Relaxed structures: Ru2Rh3CoAl6

In Ru2Rh3CoAl6, one Al atom in 12 (next to 4 Rh and 4 Ru) was replaced by Fe, Ga or Ge. All runs used one cell of 24 atoms, in which the atoms and the lattice relaxed.

Ru2Rh3CoAl6 (Fmmm), relaxed in r2SCAN:
{"group": "Fmmm", "cell": {"a": 5.918, "b": 5.92, "c": 17.686}, "sites": [["Al", "8f", 0.25, 0.25, 0.25], ["Al", "16j", 0.25, 0.25, 0.0828], ["Co", "4a", 0, 0, 0], ["Rh", "4b", 0, 0, 0.5], ["Rh", "8i", 0, 0, 0.1645], ["Ru", "8i", 0, 0, 0.334]]}

Ru2Rh3CoAl6 (Fmmm), relaxed in PBEsol:
{"group": "Fmmm", "cell": {"a": 5.908, "b": 5.909, "c": 17.652}, "sites": [["Al", "8f", 0.25, 0.25, 0.25], ["Al", "16j", 0.25, 0.25, 0.0827], ["Co", "4a", 0, 0, 0], ["Rh", "4b", 0, 0, 0.5], ["Rh", "8i", 0, 0, 0.1647], ["Ru", "8i", 0, 0, 0.3341]]}

Fe substituting for Al (next to 4 Rh and 4 Ru) in Ru2Rh3CoAl6 (Fmmm), 1 in 12, spin-polarized, relaxed in r2SCAN:
{"group": "C222", "cell": {"a": 5.917, "b": 17.705, "c": 5.917}, "sites": [["Al", "2a", 0, 0, 0], ["Al", "2c", 0, 0.5, 0.5], ["Al", "2d", 0, 0, 0.5], ["Al", "4g", 0, 0.1673, 0], ["Al", "4g", 0, 0.3329, 0], ["Al", "4h", 0, 0.1676, 0.5], ["Al", "4h", 0, 0.3326, 0.5], ["Co", "4k", 0.25, 0.25, 0.7497], ["Fe", "2b", 0, 0.5, 0], ["Rh", "4k", 0.25, 0.25, 0.2497], ["Rh", "8l", 0.2486, 0.0858, 0.7485], ["Ru", "8l", 0.2481, 0.4164, 0.2482]]}

Fe substituting for Al (next to 4 Rh and 4 Ru) in Ru2Rh3CoAl6 (Fmmm), 1 in 12, spin-polarized, relaxed in PBEsol:
{"group": "C222", "cell": {"a": 5.898, "b": 17.669, "c": 5.898}, "sites": [["Al", "2a", 0, 0, 0], ["Al", "2b", 0, 0.5, 0], ["Al", "2c", 0, 0.5, 0.5], ["Al", "4g", 0, 0.1675, 0], ["Al", "4g", 0, 0.3321, 0], ["Al", "4h", 0, 0.1672, 0.5], ["Al", "4h", 0, 0.3325, 0.5], ["Co", "4k", 0.25, 0.25, 0.7504], ["Fe", "2d", 0, 0, 0.5], ["Rh", "4k", 0.25, 0.25, 0.2503], ["Rh", "8l", 0.2487, 0.4144, 0.7515], ["Ru", "8l", 0.2469, 0.0833, 0.253]]}

Ga substituting for Al (next to 4 Rh and 4 Ru) in Ru2Rh3CoAl6 (Fmmm), 1 in 12, relaxed in r2SCAN:
{"group": "C222", "cell": {"a": 5.921, "b": 17.7, "c": 5.922}, "sites": [["Al", "2a", 0, 0, 0], ["Al", "2b", 0, 0.5, 0], ["Al", "2c", 0, 0.5, 0.5], ["Al", "4g", 0, 0.1672, 0], ["Al", "4g", 0, 0.3331, 0], ["Al", "4h", 0, 0.168, 0.5], ["Al", "4h", 0, 0.3328, 0.5], ["Co", "4k", 0.25, 0.25, 0.7502], ["Ga", "2d", 0, 0, 0.5], ["Rh", "4k", 0.25, 0.25, 0.2495], ["Rh", "8l", 0.2495, 0.4142, 0.7505], ["Ru", "8l", 0.2493, 0.0839, 0.2507]]}

Ga substituting for Al (next to 4 Rh and 4 Ru) in Ru2Rh3CoAl6 (Fmmm), 1 in 12, relaxed in PBEsol:
{"group": "C222", "cell": {"a": 5.91, "b": 17.667, "c": 5.911}, "sites": [["Al", "2a", 0, 0, 0], ["Al", "2c", 0, 0.5, 0.5], ["Al", "2d", 0, 0, 0.5], ["Al", "4g", 0, 0.1673, 0], ["Al", "4g", 0, 0.3319, 0], ["Al", "4h", 0, 0.167, 0.5], ["Al", "4h", 0, 0.3327, 0.5], ["Co", "4k", 0.25, 0.25, 0.7498], ["Ga", "2b", 0, 0.5, 0], ["Rh", "4k", 0.25, 0.25, 0.2506], ["Rh", "8l", 0.2495, 0.0856, 0.7496], ["Ru", "8l", 0.2492, 0.416, 0.2491]]}

Ge substituting for Al (next to 4 Rh and 4 Ru) in Ru2Rh3CoAl6 (Fmmm), 1 in 12, relaxed in r2SCAN:
{"group": "C222", "cell": {"a": 5.917, "b": 17.713, "c": 5.918}, "sites": [["Al", "2a", 0, 0, 0], ["Al", "2c", 0, 0.5, 0.5], ["Al", "2d", 0, 0, 0.5], ["Al", "4g", 0, 0.1672, 0], ["Al", "4g", 0, 0.3307, 0], ["Al", "4h", 0, 0.167, 0.5], ["Al", "4h", 0, 0.3328, 0.5], ["Co", "4k", 0.25, 0.25, 0.7494], ["Ge", "2b", 0, 0.5, 0], ["Rh", "4k", 0.25, 0.25, 0.251], ["Rh", "8l", 0.2494, 0.0855, 0.7494], ["Ru", "8l", 0.2465, 0.4168, 0.2465]]}

Ge substituting for Al (next to 4 Rh and 4 Ru) in Ru2Rh3CoAl6 (Fmmm), 1 in 12, relaxed in PBEsol:
{"group": "C222", "cell": {"a": 5.906, "b": 17.68, "c": 5.907}, "sites": [["Al", "2a", 0, 0, 0], ["Al", "2b", 0, 0.5, 0], ["Al", "2c", 0, 0.5, 0.5], ["Al", "4g", 0, 0.1673, 0], ["Al", "4g", 0, 0.3328, 0], ["Al", "4h", 0, 0.1694, 0.5], ["Al", "4h", 0, 0.3327, 0.5], ["Co", "4k", 0.25, 0.25, 0.7506], ["Ge", "2d", 0, 0, 0.5], ["Rh", "4k", 0.25, 0.25, 0.249], ["Rh", "8l", 0.2493, 0.4147, 0.7506], ["Ru", "8l", 0.2463, 0.0832, 0.2537]]}
